Relaxed structures: Li6TaBiO8

A uniaxial stress strained Li6TaBiO8 along [010]. Positive strain is tensile. Indices refer to the conventional cell of the ordered crystal (Fmm2). On the cubic axes of the simpler crystal in which Bi and Ta aren't told apart, [010] is of the type <110>. The atoms and the rest of the lattice relaxed, so that the only stress is the imposed one.

Li6TaBiO8 (Fmm2), relaxed in r2SCAN+SOC:
{"group": "Fmm2", "cell": {"a": 12.024, "b": 12.148, "c": 8.54}, "sites": [["Bi", "8c", 0, 0.1385, 0.8643], ["Li", "8c", 0, 0.1231, 0.3932], ["Li", "8d", 0.1173, 0, 0.595], ["Li", "16e", 0.1399, 0.238, 0.6194], ["Li", "16e", 0.2425, 0.14, 0.3802], ["O", "8c", 0, 0.1088, 0.1175], ["O", "8c", 0, 0.1228, 0.628], ["O", "8d", 0.118, 0, 0.8912], ["O", "8d", 0.1228, 0, 0.363], ["O", "16e", 0.1262, 0.248, 0.8775], ["O", "16e", 0.2414, 0.1179, 0.1235], ["Ta", "8d", 0.1426, 0, 0.1465]]}

Li6TaBiO8 (Fmm2), -1% uniaxial strain along [010], relaxed in HSE06:
{"group": "Fmm2", "cell": {"a": 12.013, "b": 12.02, "c": 8.581}, "sites": [["Bi", "8c", 0, 0.1383, 0.8642], ["Li", "8c", 0, 0.1228, 0.3964], ["Li", "8d", 0.1177, 0, 0.5939], ["Li", "16e", 0.1399, 0.2376, 0.6184], ["Li", "16e", 0.2424, 0.1405, 0.3803], ["O", "8c", 0, 0.1093, 0.1147], ["O", "8c", 0, 0.1226, 0.6305], ["O", "8d", 0.1164, 0, 0.8917], ["O", "8d", 0.1227, 0, 0.3616], ["O", "16e", 0.1254, 0.2478, 0.8784], ["O", "16e", 0.2411, 0.1182, 0.1231], ["Ta", "8d", 0.1418, 0, 0.1465]]}

Li6TaBiO8 (Fmm2), -1% uniaxial strain along [010], relaxed in PBEsol:
{"group": "Fmm2", "cell": {"a": 12.015, "b": 12.034, "c": 8.586}, "sites": [["Bi", "8c", 0, 0.1387, 0.8641], ["Li", "8c", 0, 0.1226, 0.3938], ["Li", "8d", 0.1183, 0, 0.5949], ["Li", "16e", 0.1395, 0.2383, 0.6187], ["Li", "16e", 0.2431, 0.1388, 0.3801], ["O", "8c", 0, 0.1095, 0.1174], ["O", "8c", 0, 0.1231, 0.628], ["O", "8d", 0.1191, 0, 0.892], ["O", "8d", 0.1229, 0, 0.3631], ["O", "16e", 0.1266, 0.2493, 0.8777], ["O", "16e", 0.2415, 0.1185, 0.1232], ["Ta", "8d", 0.1418, 0, 0.1471]]}

Li6TaBiO8 (Fmm2), -1% uniaxial strain along [010], relaxed in r2SCAN:
{"group": "Fmm2", "cell": {"a": 12.022, "b": 12.032, "c": 8.585}, "sites": [["Bi", "8c", 0, 0.1388, 0.8638], ["Li", "8c", 0, 0.1225, 0.3952], ["Li", "8d", 0.118, 0, 0.5946], ["Li", "16e", 0.1398, 0.2381, 0.6187], ["Li", "16e", 0.2428, 0.1396, 0.3805], ["O", "8c", 0, 0.1097, 0.1164], ["O", "8c", 0, 0.123, 0.6285], ["O", "8d", 0.1181, 0, 0.8914], ["O", "8d", 0.123, 0, 0.3626], ["O", "16e", 0.1263, 0.2489, 0.8778], ["O", "16e", 0.2415, 0.1184, 0.1233], ["Ta", "8d", 0.1421, 0, 0.147]]}

Li6TaBiO8 (Fmm2), -1% uniaxial strain along [010], relaxed in r2SCAN+SOC:
{"group": "Fmm2", "cell": {"a": 12.019, "b": 12.029, "c": 8.584}, "sites": [["Bi", "8c", 0, 0.139, 0.8636], ["Li", "8c", 0, 0.1224, 0.3949], ["Li", "8d", 0.1181, 0, 0.5947], ["Li", "16e", 0.1398, 0.2382, 0.6187], ["Li", "16e", 0.2429, 0.1394, 0.3805], ["O", "8c", 0, 0.1096, 0.1167], ["O", "8c", 0, 0.123, 0.6285], ["O", "8d", 0.1183, 0, 0.8916], ["O", "8d", 0.123, 0, 0.3626], ["O", "16e", 0.1263, 0.2489, 0.8777], ["O", "16e", 0.2415, 0.1184, 0.1232], ["Ta", "8d", 0.142, 0, 0.147]]}

Li6TaBiO8 (Fmm2), -2% uniaxial strain along [010], relaxed in HSE06:
{"group": "Fmm2", "cell": {"a": 11.899, "b": 12.007, "c": 8.628}, "sites": [["Bi", "8d", 0.1388, 0, 0.1365], ["Li", "8c", 0, 0.1186, 0.4062], ["Li", "8d", 0.122, 0, 0.6019], ["Li", "16e", 0.1398, 0.2429, 0.6193], ["Li", "16e", 0.2378, 0.1398, 0.3825], ["O", "8c", 0, 0.1167, 0.1079], ["O", "8c", 0, 0.1228, 0.6388], ["O", "8d", 0.1102, 0, 0.8861], ["O", "8d", 0.1228, 0, 0.369], ["O", "16e", 0.1187, 0.2411, 0.8772], ["O", "16e", 0.2488, 0.1254, 0.1212], ["Ta", "8c", 0, 0.1411, 0.8531]]}

Li6TaBiO8 (Fmm2), -2% uniaxial strain along [010], relaxed in PBEsol:
{"group": "Fmm2", "cell": {"a": 11.912, "b": 12.012, "c": 8.631}, "sites": [["Bi", "8d", 0.1391, 0, 0.1366], ["Li", "8c", 0, 0.1192, 0.4053], ["Li", "8d", 0.1219, 0, 0.6046], ["Li", "16e", 0.1382, 0.2437, 0.6196], ["Li", "16e", 0.2385, 0.1393, 0.3821], ["O", "8c", 0, 0.1195, 0.1075], ["O", "8c", 0, 0.1231, 0.6373], ["O", "8d", 0.1104, 0, 0.8834], ["O", "8d", 0.1232, 0, 0.3715], ["O", "16e", 0.119, 0.2416, 0.877], ["O", "16e", 0.2498, 0.1267, 0.622], ["Ta", "8c", 0, 0.1412, 0.8524]]}

Li6TaBiO8 (Fmm2), -2% uniaxial strain along [010], relaxed in r2SCAN:
{"group": "Fmm2", "cell": {"a": 11.91, "b": 12.018, "c": 8.63}, "sites": [["Bi", "8d", 0.1393, 0, 0.1368], ["Li", "8c", 0, 0.1189, 0.4057], ["Li", "8d", 0.1217, 0, 0.6031], ["Li", "16e", 0.139, 0.2434, 0.6192], ["Li", "16e", 0.2383, 0.1396, 0.3821], ["O", "8c", 0, 0.1185, 0.1082], ["O", "8c", 0, 0.1231, 0.6378], ["O", "8d", 0.1105, 0, 0.8844], ["O", "8d", 0.1231, 0, 0.3711], ["O", "16e", 0.1188, 0.2416, 0.877], ["O", "16e", 0.2498, 0.1263, 0.1219], ["Ta", "8c", 0, 0.1415, 0.8525]]}

Li6TaBiO8 (Fmm2), -2% uniaxial strain along [010], relaxed in r2SCAN+SOC:
{"group": "Fmm2", "cell": {"a": 11.907, "b": 12.014, "c": 8.629}, "sites": [["Bi", "8d", 0.1394, 0, 0.1371], ["Li", "8c", 0, 0.119, 0.4056], ["Li", "8d", 0.1217, 0, 0.6033], ["Li", "16e", 0.1387, 0.2435, 0.6192], ["Li", "16e", 0.2384, 0.1396, 0.3821], ["O", "8c", 0, 0.1187, 0.108], ["O", "8c", 0, 0.1231, 0.6378], ["O", "8d", 0.1105, 0, 0.8841], ["O", "8d", 0.1231, 0, 0.3711], ["O", "16e", 0.1188, 0.2416, 0.877], ["O", "16e", 0.2498, 0.1263, 0.1219], ["Ta", "8c", 0, 0.1414, 0.8526]]}

Li6TaBiO8 (Fmm2), -3% uniaxial strain along [010], relaxed in HSE06:
{"group": "Fmm2", "cell": {"a": 11.778, "b": 12.001, "c": 8.675}, "sites": [["Bi", "8d", 0.1393, 0, 0.1372], ["Li", "8c", 0, 0.1196, 0.4062], ["Li", "8d", 0.1212, 0, 0.6001], ["Li", "16e", 0.1391, 0.2434, 0.6189], ["Li", "16e", 0.2379, 0.1396, 0.3835], ["O", "8c", 0, 0.1171, 0.1076], ["O", "8c", 0, 0.123, 0.6392], ["O", "8d", 0.111, 0, 0.8869], ["O", "8d", 0.123, 0, 0.3685], ["O", "16e", 0.1191, 0.2412, 0.8775], ["O", "16e", 0.2498, 0.1255, 0.1208], ["Ta", "8c", 0, 0.1405, 0.8526]]}

Li6TaBiO8 (Fmm2), -3% uniaxial strain along [010], relaxed in PBEsol:
{"group": "Fmm2", "cell": {"a": 11.791, "b": 12.009, "c": 8.677}, "sites": [["Bi", "8d", 0.1396, 0, 0.1373], ["Li", "8c", 0, 0.1202, 0.4055], ["Li", "8d", 0.1211, 0, 0.6029], ["Li", "16e", 0.1376, 0.2442, 0.6194], ["Li", "16e", 0.2386, 0.1391, 0.383], ["O", "8c", 0, 0.1198, 0.107], ["O", "8c", 0, 0.1232, 0.6377], ["O", "8d", 0.1113, 0, 0.8843], ["O", "8d", 0.1234, 0, 0.371], ["O", "16e", 0.1194, 0.2417, 0.8773], ["O", "16e", 0.2488, 0.1267, 0.6215], ["Ta", "8c", 0, 0.1406, 0.852]]}

Li6TaBiO8 (Fmm2), -3% uniaxial strain along [010], relaxed in r2SCAN:
{"group": "Fmm2", "cell": {"a": 11.789, "b": 12.014, "c": 8.675}, "sites": [["Bi", "8d", 0.1397, 0, 0.1375], ["Li", "8c", 0, 0.1198, 0.4058], ["Li", "8d", 0.1209, 0, 0.6013], ["Li", "16e", 0.1383, 0.2439, 0.6189], ["Li", "16e", 0.2383, 0.1395, 0.383], ["O", "8c", 0, 0.1188, 0.1078], ["O", "8c", 0, 0.1233, 0.6382], ["O", "8d", 0.1114, 0, 0.8852], ["O", "8d", 0.1233, 0, 0.3706], ["O", "16e", 0.1193, 0.2416, 0.8773], ["O", "16e", 0.2492, 0.1264, 0.6215], ["Ta", "8c", 0, 0.1409, 0.852]]}

Li6TaBiO8 (Fmm2), -3% uniaxial strain along [010], relaxed in r2SCAN+SOC:
{"group": "Fmm2", "cell": {"a": 11.786, "b": 12.01, "c": 8.674}, "sites": [["Bi", "8d", 0.1398, 0, 0.1378], ["Li", "8c", 0, 0.12, 0.4058], ["Li", "8d", 0.1209, 0, 0.6016], ["Li", "16e", 0.1381, 0.244, 0.6188], ["Li", "16e", 0.2385, 0.1394, 0.383], ["O", "8c", 0, 0.119, 0.1076], ["O", "8c", 0, 0.1233, 0.6382], ["O", "8d", 0.1114, 0, 0.8849], ["O", "8d", 0.1233, 0, 0.3707], ["O", "16e", 0.1193, 0.2416, 0.8773], ["O", "16e", 0.2492, 0.1264, 0.6216], ["Ta", "8c", 0, 0.1408, 0.852]]}

Li6TaBiO8 (Fmm2), -3% uniaxial strain along [010], other dimensions held, relaxed in HSE06:
{"group": "Fmm2", "cell": {"a": 11.778, "b": 12.02, "c": 8.536}, "sites": [["Bi", "8d", 0.1399, 0, 0.1368], ["Li", "8c", 0, 0.119, 0.405], ["Li", "8d", 0.1208, 0, 0.602], ["Li", "16e", 0.1395, 0.2434, 0.6197], ["Li", "16e", 0.2378, 0.1403, 0.3823], ["O", "8c", 0, 0.1168, 0.109], ["O", "8c", 0, 0.123, 0.6369], ["O", "8d", 0.1111, 0, 0.8848], ["O", "8d", 0.1231, 0, 0.3708], ["O", "16e", 0.1193, 0.2415, 0.8768], ["O", "16e", 0.2496, 0.1259, 0.1221], ["Ta", "8c", 0, 0.1413, 0.853]]}

Li6TaBiO8 (Fmm2), -3% uniaxial strain along [010], other dimensions held, relaxed in PBEsol:
{"group": "Fmm2", "cell": {"a": 11.791, "b": 12.019, "c": 8.543}, "sites": [["Bi", "8d", 0.1402, 0, 0.137], ["Li", "8c", 0, 0.1196, 0.404], ["Li", "8d", 0.1208, 0, 0.6046], ["Li", "16e", 0.138, 0.2443, 0.6198], ["Li", "16e", 0.2384, 0.1398, 0.3819], ["O", "8c", 0, 0.1196, 0.1087], ["O", "8c", 0, 0.1233, 0.6354], ["O", "8d", 0.1114, 0, 0.8823], ["O", "8d", 0.1235, 0, 0.3732], ["O", "16e", 0.1196, 0.242, 0.8767], ["O", "16e", 0.2489, 0.1271, 0.6228], ["Ta", "8c", 0, 0.1414, 0.8523]]}

Li6TaBiO8 (Fmm2), -3% uniaxial strain along [010], other dimensions held, relaxed in r2SCAN:
{"group": "Fmm2", "cell": {"a": 11.789, "b": 12.028, "c": 8.541}, "sites": [["Bi", "8d", 0.1403, 0, 0.1371], ["Li", "8c", 0, 0.1192, 0.4044], ["Li", "8d", 0.1206, 0, 0.6033], ["Li", "16e", 0.1387, 0.2439, 0.6195], ["Li", "16e", 0.2382, 0.1401, 0.382], ["O", "8c", 0, 0.1186, 0.1093], ["O", "8c", 0, 0.1234, 0.636], ["O", "8d", 0.1115, 0, 0.8832], ["O", "8d", 0.1234, 0, 0.3727], ["O", "16e", 0.1195, 0.2419, 0.8767], ["O", "16e", 0.2494, 0.1268, 0.6227], ["Ta", "8c", 0, 0.1416, 0.8524]]}

Li6TaBiO8 (Fmm2), -3% uniaxial strain along [010], other dimensions held, relaxed in r2SCAN+SOC:
{"group": "Fmm2", "cell": {"a": 11.786, "b": 12.024, "c": 8.539}, "sites": [["Bi", "8d", 0.1405, 0, 0.1373], ["Li", "8c", 0, 0.1193, 0.4042], ["Li", "8d", 0.1206, 0, 0.6036], ["Li", "16e", 0.1385, 0.244, 0.6195], ["Li", "16e", 0.2383, 0.1401, 0.382], ["O", "8c", 0, 0.1188, 0.1091], ["O", "8c", 0, 0.1234, 0.636], ["O", "8d", 0.1114, 0, 0.8829], ["O", "8d", 0.1234, 0, 0.3728], ["O", "16e", 0.1195, 0.2419, 0.8767], ["O", "16e", 0.2494, 0.1268, 0.6227], ["Ta", "8c", 0, 0.1416, 0.8525]]}
